Relaxed structures: GaAl3PAs3

One point defect at a time was put into GaAl3PAs3: Al vacancy (next to 1 As and 3 P); Al-on-As antisite (next to 3 Al and 1 Ga). The perfect cell has 32 atoms. Its lattice was held, and the atoms relaxed.

GaAl3PAs3 (R3m), relaxed in PBE (Quantum ESPRESSO):
{"group": "R3m", "cell": {"a": 4.016, "c": 39.335}, "sites": [["Al", "3a", 0, 0, 0.0006], ["Al", "3a", 0, 0, 0.498], ["Al", "3a", 0, 0, 0.7519], ["As", "3a", 0, 0, 0.0637], ["As", "3a", 0, 0, 0.3127], ["As", "3a", 0, 0, 0.561], ["Ga", "3a", 0, 0, 0.2495], ["P", "3a", 0, 0, 0.8126]]}

A neutral Al-on-As antisite (next to 3 Al and 1 Ga) in GaAl3PAs3 (R3m), 32-atom cell, spin-polarized, relaxed in PBE (Quantum ESPRESSO):
{"group": "R3m", "cell": {"a": 8.032, "c": 39.335}, "sites": [["Al", "3a", 0, 0, 0.0008], ["Al", "3a", 0, 0, 0.3103], ["Al", "3a", 0, 0, 0.4979], ["Al", "3a", 0, 0, 0.7534], ["Al", "9b", 0.0009, 0.5004, 0.7522], ["Al", "9b", 0.0012, 0.5006, 0.4976], ["Al", "9b", 0.1711, 0.3423, 0.3359], ["As", "3a", 0, 0, 0.0637], ["As", "3a", 0, 0, 0.5609], ["As", "9b", 0.1667, 0.3334, 0.8933], ["As", "9b", 0.1675, 0.3349, 0.6453], ["As", "9b", 0.1679, 0.3358, 0.3983], ["Ga", "3a", 0, 0, 0.2486], ["Ga", "9b", 0.1674, 0.3348, 0.5817], ["P", "3a", 0, 0, 0.813], ["P", "9b", 0.0002, 0.5001, 0.8127]]}
